Crystal record: Hg2Tl4SeS (P2/m)

The starting structure is a calculated one from the Alexandria database (agm004820750).

The geometry is from PBEsol (VASP, 520 eV cutoff) under symmetry constraints. Values from the machine-learned potential MACE-MPA-0 and r2SCAN (VASP) follow a separate relaxation.

Computing times, on virtual CPUs of a shared AMD EPYC server
Method | k-points | One run
PBEsol (VASP) | 4×6×3 | 3.8 min on 1 CPU
r2SCAN (VASP) | 4×6×3 | 3 min on 4 CPUs
HSE06 (VASP) | 2×3×2 | 2 min on 12 CPUs
MACE-MPA-0 | n/a | under 1 s on 1 CPU
One run is the wall time to compute the 8-atom cell from scratch, at fixed geometry with those k-points, plus any analysis of its bands, orbitals and charges, which differs between methods.

The formation energy's elemental references include the S8 molecule.

Property | PBEsol | MACE-MPA-0 | r2SCAN
Formation energy (eV/atom) | −0.195 | −0.269 | −0.296
Volume per atom (Å³) | 28.52 | 35.63 | 32.11
Bulk modulus (GPa) | 21 | 8 | 14
Shear modulus (GPa) | 10 | 4 | 6
Debye temperature from elasticity (K) | 108 | 72 | 87
Highest TO phonon at Γ (cm⁻¹) | 162 | 176 | 160

It has no band gap in PBEsol. The hybrid B3PW91 in the program VASP has no result, as it ends with partly filled bands, in which exact exchange at long range can trap a run.

At 0 K, PBEsol finds a vibration that is very soft or unstable.

The crystal is monoclinic (P2/m). Its primitive cell in fractional coordinates:
a, b, c = 7.237, 4.242, 7.857 Å; α, β, γ = 90°, 108.94°, 90°
S 0.5 0 0.5
Se 0 0.5 0.5
Hg 0 0 0
Hg 0.5 0.5 0
Tl 0.2539 0 0.7241
Tl 0.7461 0 0.2759
Tl 0.2674 0.5 0.2804
Tl 0.7326 0.5 0.7196